Relaxed structures: SnSb2Te4

One point defect at a time was put into SnSb2Te4: Te-on-Sn antisite; Te vacancy (3-fold site). The perfect cell has 28 atoms. Its lattice was held, and the atoms relaxed.

A neutral Te-on-Sn antisite in SnSb2Te4 (R-3m), 28-atom cell, relaxed in r2SCAN+rVV10 (VASP):
{"group": "R-3m", "cell": {"a": 8.679, "c": 42.075}, "sites": [["Sb", "6c", 0, 0, 0.4212], ["Sb", "18h", 0.0042, 0.5021, 0.4271], ["Sn", "9e", 0, 0.5, 0], ["Te", "3a", 0, 0, 0], ["Te", "6c", 0, 0, 0.1327], ["Te", "6c", 0, 0, 0.2882], ["Te", "18h", 0.0006, 0.5003, 0.1323], ["Te", "18h", 0.0052, 0.5026, 0.2877]]}

A neutral Te vacancy (3-fold site) in SnSb2Te4 (R-3m), 28-atom cell, relaxed in r2SCAN+rVV10 (VASP):
{"group": "R3m", "cell": {"a": 8.679, "c": 42.075}, "sites": [["Sb", "3a", 0, 0, 0.4262], ["Sb", "3a", 0, 0, 0.5741], ["Sb", "9b", 0.1673, 0.3346, 0.9078], ["Sb", "9b", 0.174, 0.348, 0.7584], ["Sn", "3a", 0, 0, 0.0003], ["Sn", "9b", 0.168, 0.3359, 0.333], ["Te", "3a", 0, 0, 0.2895], ["Te", "3a", 0, 0, 0.7141], ["Te", "3a", 0, 0, 0.8691], ["Te", "9b", 0, 0.5, 0.7112], ["Te", "9b", 0.0015, 0.5007, 0.2888], ["Te", "9b", 0.0024, 0.5012, 0.8684], ["Te", "9b", 0.1686, 0.3372, 0.4633]]}

A neutral Te vacancy (3-fold site) in SnSb2Te4 (R-3m), 28-atom cell, relaxed in rev-vdW-DF2 (VASP):
{"group": "R3m", "cell": {"a": 8.736, "c": 41.426}, "sites": [["Sb", "3a", 0, 0, 0.4275], ["Sb", "3a", 0, 0, 0.5718], ["Sb", "9b", 0.1674, 0.3348, 0.9063], ["Sb", "9b", 0.1747, 0.3495, 0.7604], ["Sn", "3a", 0, 0, 0.9996], ["Sn", "9b", 0.1682, 0.3364, 0.3333], ["Te", "3a", 0, 0, 0.2887], ["Te", "3a", 0, 0, 0.716], ["Te", "3a", 0, 0, 0.8664], ["Te", "9b", 0.0017, 0.5009, 0.2878], ["Te", "9b", 0.0036, 0.5018, 0.8655], ["Te", "9b", 0.1667, 0.3334, 0.0457], ["Te", "9b", 0.1682, 0.3364, 0.4663]]}
